Monoclinic Ba6Ru2CoO12 from first principles

The starting structure is that of Sr6Ru2ZnO12 (C2/m), with Zn replaced by Co, and Sr replaced by Ba.

Method
VASP relaxed the atoms and the lattice in PBE+U, with PBE PAW potentials (O, Co, Ru_pv, Ba_sv_GW), a 520 eV cutoff, Gaussian smearing of 0.05 eV, U = 3.32 eV on Co d and 4×4×4 k-points along the computed cell's own vectors. r2SCAN was run once at that geometry, with no U, from the same starting spins. The spins are collinear and spin–orbit coupling is left out, so no moment has an orbital part. An atom's moment is the part within a sphere round it, so the atoms' moments needn't add up to the cell's. In a test, such moments on V to Ni lay typically 0.2 to 0.4 μB from measured ordered moments. In a test, a search of spin orders like the one below ended with antiparallel spins for three in four known antiferromagnets, and with parallel ones for seven in eight ferromagnets.

Computing times, on virtual CPUs of a shared server
Method | k-points | Work | Runs | Total CPU time
PBE+U (VASP) | 4×4×4 | 1 cell of 21 atoms, relaxed | 6 | 7.5 h
r2SCAN (VASP) | 4×4×4 | 1 cell of 21 atoms, fixed geometry | 1 | 2.4 h
A total includes any relaxation, mostly from another method's geometry, and further runs for band edges, spin states, other properties or references, whose cells and meshes can differ.

The relaxed crystal lies within 0.1 Å of the higher symmetry C2/m. In a test of crystals so near a higher symmetry, about one in twenty had stopped over 1 meV per atom short of its minimum. The PBE+U formation energy is against the pure elements, each relaxed by the same method but with no U on Co. It includes the fitted corrections of Wang et al. (2021) that the Materials Project uses: −0.687 eV for each O and −1.638 eV for each Co. In a test on known compounds, such values lay typically 0.05 eV per atom from measured enthalpies, and over 0.18 in one case of ten. It doesn't show whether the crystal is stable against other compounds.

Structure
The crystal is monoclinic (Cm). Its 21-atom cell in POSCAR format:
Ba6Ru2CoO12
1.0
8.6282 -2.8819 0.0009
8.6282 2.8819 0.0009
-2.8722 0 6.6513
O Co Ru Ba
12 1 2 6
Direct
0.719 0.719 0.3029
0.0524 0.0524 0.313
0.3819 0.3819 0.3032
0.2813 0.2813 0.6971
0.6185 0.6185 0.6966
0.9471 0.9471 0.6872
0.9999 0.5002 0
0.3543 0.8239 0.0001
0.647 0.1754 0
0.5002 0.9999 0
0.8239 0.3543 0.0001
0.1754 0.647 0
0.9987 0.9987 0.0001
0.332 0.332 0.0006
0.6683 0.6683 0.9992
0.7904 0.7904 0.7125
0.1139 0.1139 0.7097
0.4525 0.4525 0.716
0.2093 0.2093 0.2869
0.5479 0.5479 0.2841
0.8858 0.8858 0.2908

Spin moments in μB, in the same order of atoms:
PBE+U: −0.10 0.04 0.11 0.10 −0.11 0.04 0.00 −0.13 0.16 0.00 −0.13 0.16 2.69 1.74 −1.64 0.00 0.00 0.00 0.00 0.00 0.01
r2SCAN: −0.10 0.07 0.11 0.10 −0.11 0.07 0.00 −0.13 0.18 0.00 −0.13 0.18 2.66 1.92 −1.85 0.00 0.00 0.00 0.00 0.00 0.00

Results
Property | Method and value
Net spin moment of the 21-atom cell | PBE+U gives 3.00 μB, r2SCAN gives 3.00 μB
Formation energy | PBE+U gives −2.490 eV/atom
Volume | PBE+U gives 15.75 Å³ per atom

In PBE+U the state given has antiparallel spins that don't cancel, and a gap at the computed k-points. Its spins started with sizes of 4 μB on Co and 2 μB on Ru. The crystal was first relaxed from a start with parallel spins, and two other patterns of signs were then tried at that geometry. The lower lay 43 meV per atom of Co or Ru below the first state, so it was relaxed in its turn and is the one given. The first had parallel spins, with a net moment of 9.00 μB for this cell. An order that wasn't tried may lie lower. The relaxation kept the symmetry of the atoms and their starting spins. Any distortions of under 0.02 Å were then averaged out. The crystal started in the space group C2/m and ended in Cm. That change may belong to this one state at 0 K, and need not be seen in a sample.